Relaxed structures: TiWNiAl5

A uniaxial stress strained TiWNiAl5 along [010]. Positive strain is tensile. Indices refer to the conventional cell of the ordered crystal (P2). The atoms and the rest of the lattice relaxed, so that the only stress is the imposed one.

TiWNiAl5 (P2), relaxed in BEEF-vdW (VASP):
{"group": "P2", "cell": {"a": 4.903, "b": 5.336, "c": 5.018, "beta": 115.31}, "sites": [["Al", "1a", 0, 0.5114, 0], ["Al", "1b", 0, 0.2461, 0.5], ["Al", "1b", 0, 0.7443, 0.5], ["Al", "1c", 0.5, 0.2637, 0], ["Al", "1d", 0.5, 0.9833, 0.5], ["Ni", "1c", 0.5, 0.7601, 0], ["Ti", "1a", 0, 0.0041, 0], ["W", "1d", 0.5, 0.487, 0.5]]}

TiWNiAl5 (P2), -1.5% uniaxial strain along [010], relaxed in r2SCAN (VASP):
{"group": "P2", "cell": {"a": 4.879, "b": 5.222, "c": 4.999, "beta": 115.48}, "sites": [["Al", "1a", 0, 0.5097, 0], ["Al", "1b", 0, 0.2462, 0.5], ["Al", "1b", 0, 0.7441, 0.5], ["Al", "1c", 0.5, 0.2638, 0], ["Al", "1d", 0.5, 0.9848, 0.5], ["Ni", "1c", 0.5, 0.7603, 0], ["Ti", "1a", 0, 0.0022, 0], ["W", "1d", 0.5, 0.4888, 0.5]]}

TiWNiAl5 (P2), -1.5% uniaxial strain along [010], relaxed in PBEsol (GPAW):
{"group": "P2", "cell": {"a": 4.88, "b": 5.218, "c": 4.994, "beta": 115.48}, "sites": [["Al", "1a", 0, 0.5108, 0], ["Al", "1b", 0, 0.2463, 0.5], ["Al", "1b", 0, 0.7449, 0.5], ["Al", "1c", 0.5, 0.2626, 0], ["Al", "1d", 0.5, 0.9844, 0.5], ["Ni", "1c", 0.5, 0.7593, 0], ["Ti", "1a", 0, 0.0031, 0], ["W", "1d", 0.5, 0.4886, 0.5]]}

TiWNiAl5 (P2), -1.5% uniaxial strain along [010], relaxed in BEEF-vdW (VASP):
{"group": "P2", "cell": {"a": 4.921, "b": 5.255, "c": 5.035, "beta": 115.56}, "sites": [["Al", "1a", 0, 0.5106, 0], ["Al", "1b", 0, 0.2458, 0.5], ["Al", "1b", 0, 0.7447, 0.5], ["Al", "1c", 0.5, 0.2631, 0], ["Al", "1d", 0.5, 0.9842, 0.5], ["Ni", "1c", 0.5, 0.76, 0], ["Ti", "1a", 0, 0.004, 0], ["W", "1d", 0.5, 0.4876, 0.5]]}

TiWNiAl5 (P2), +1.5% uniaxial strain along [010], relaxed in r2SCAN (VASP):
{"group": "P2", "cell": {"a": 4.845, "b": 5.381, "c": 4.965, "beta": 114.97}, "sites": [["Al", "1a", 0, 0.5113, 0], ["Al", "1b", 0, 0.247, 0.5], ["Al", "1b", 0, 0.7431, 0.5], ["Al", "1c", 0.5, 0.265, 0], ["Al", "1d", 0.5, 0.9831, 0.5], ["Ni", "1c", 0.5, 0.7604, 0], ["Ti", "1a", 0, 0.0023, 0], ["W", "1d", 0.5, 0.4877, 0.5]]}

TiWNiAl5 (P2), +1.5% uniaxial strain along [010], relaxed in PBEsol (GPAW):
{"group": "P2", "cell": {"a": 4.845, "b": 5.377, "c": 4.958, "beta": 114.97}, "sites": [["Al", "1a", 0, 0.5125, 0], ["Al", "1b", 0, 0.2469, 0.5], ["Al", "1b", 0, 0.744, 0.5], ["Al", "1c", 0.5, 0.2639, 0], ["Al", "1d", 0.5, 0.9825, 0.5], ["Ni", "1c", 0.5, 0.7596, 0], ["Ti", "1a", 0, 0.0031, 0], ["W", "1d", 0.5, 0.4874, 0.5]]}

TiWNiAl5 (P2), +1.5% uniaxial strain along [010], relaxed in BEEF-vdW (VASP):
{"group": "P2", "cell": {"a": 4.886, "b": 5.416, "c": 5.0, "beta": 115.06}, "sites": [["Al", "1a", 0, 0.5122, 0], ["Al", "1b", 0, 0.2465, 0.5], ["Al", "1b", 0, 0.7438, 0.5], ["Al", "1c", 0.5, 0.2643, 0], ["Al", "1d", 0.5, 0.9825, 0.5], ["Ni", "1c", 0.5, 0.7602, 0], ["Ti", "1a", 0, 0.0041, 0], ["W", "1d", 0.5, 0.4864, 0.5]]}

TiWNiAl5 (P2), +3% uniaxial strain along [010], relaxed in r2SCAN (VASP):
{"group": "P2", "cell": {"a": 4.828, "b": 5.46, "c": 4.948, "beta": 114.72}, "sites": [["Al", "1a", 0, 0.5122, 0], ["Al", "1b", 0, 0.2475, 0.5], ["Al", "1b", 0, 0.7425, 0.5], ["Al", "1c", 0.5, 0.2657, 0], ["Al", "1d", 0.5, 0.9822, 0.5], ["Ni", "1c", 0.5, 0.7605, 0], ["Ti", "1a", 0, 0.0022, 0], ["W", "1d", 0.5, 0.4871, 0.5]]}

TiWNiAl5 (P2), +3% uniaxial strain along [010], relaxed in PBEsol (GPAW):
{"group": "P2", "cell": {"a": 4.828, "b": 5.456, "c": 4.94, "beta": 114.72}, "sites": [["Al", "1a", 0, 0.5134, 0], ["Al", "1b", 0, 0.2473, 0.5], ["Al", "1b", 0, 0.7435, 0.5], ["Al", "1c", 0.5, 0.2646, 0], ["Al", "1d", 0.5, 0.9816, 0.5], ["Ni", "1c", 0.5, 0.7597, 0], ["Ti", "1a", 0, 0.003, 0], ["W", "1d", 0.5, 0.4869, 0.5]]}

TiWNiAl5 (P2), +3% uniaxial strain along [010], relaxed in BEEF-vdW (VASP):
{"group": "P2", "cell": {"a": 4.869, "b": 5.496, "c": 4.983, "beta": 114.81}, "sites": [["Al", "1a", 0, 0.5129, 0], ["Al", "1b", 0, 0.2469, 0.5], ["Al", "1b", 0, 0.7433, 0.5], ["Al", "1c", 0.5, 0.2649, 0], ["Al", "1d", 0.5, 0.9817, 0.5], ["Ni", "1c", 0.5, 0.7604, 0], ["Ti", "1a", 0, 0.004, 0], ["W", "1d", 0.5, 0.4858, 0.5]]}

TiWNiAl5 (P2), +3% uniaxial strain along [010], other dimensions held, relaxed in r2SCAN (VASP):
{"group": "P2", "cell": {"a": 4.862, "b": 5.46, "c": 4.982, "beta": 115.22}, "sites": [["Al", "1a", 0, 0.5124, 0], ["Al", "1b", 0, 0.2472, 0.5], ["Al", "1b", 0, 0.7422, 0.5], ["Al", "1c", 0.5, 0.2665, 0], ["Al", "1d", 0.5, 0.9817, 0.5], ["Ni", "1c", 0.5, 0.7608, 0], ["Ti", "1a", 0, 0.0027, 0], ["W", "1d", 0.5, 0.4865, 0.5]]}

TiWNiAl5 (P2), +3% uniaxial strain along [010], other dimensions held, relaxed in PBEsol (GPAW):
{"group": "P2", "cell": {"a": 4.863, "b": 5.456, "c": 4.976, "beta": 115.22}, "sites": [["Al", "1a", 0, 0.5137, 0], ["Al", "1b", 0, 0.247, 0.5], ["Al", "1b", 0, 0.7431, 0.5], ["Al", "1c", 0.5, 0.2654, 0], ["Al", "1d", 0.5, 0.981, 0.5], ["Ni", "1c", 0.5, 0.7599, 0], ["Ti", "1a", 0, 0.0036, 0], ["W", "1d", 0.5, 0.4861, 0.5]]}

TiWNiAl5 (P2), +3% uniaxial strain along [010], other dimensions held, relaxed in BEEF-vdW (VASP):
{"group": "P2", "cell": {"a": 4.904, "b": 5.496, "c": 5.018, "beta": 115.31}, "sites": [["Al", "1a", 0, 0.5132, 0], ["Al", "1b", 0, 0.2466, 0.5], ["Al", "1b", 0, 0.743, 0.5], ["Al", "1c", 0.5, 0.2656, 0], ["Al", "1d", 0.5, 0.9811, 0.5], ["Ni", "1c", 0.5, 0.7606, 0], ["Ti", "1a", 0, 0.0046, 0], ["W", "1d", 0.5, 0.4852, 0.5]]}
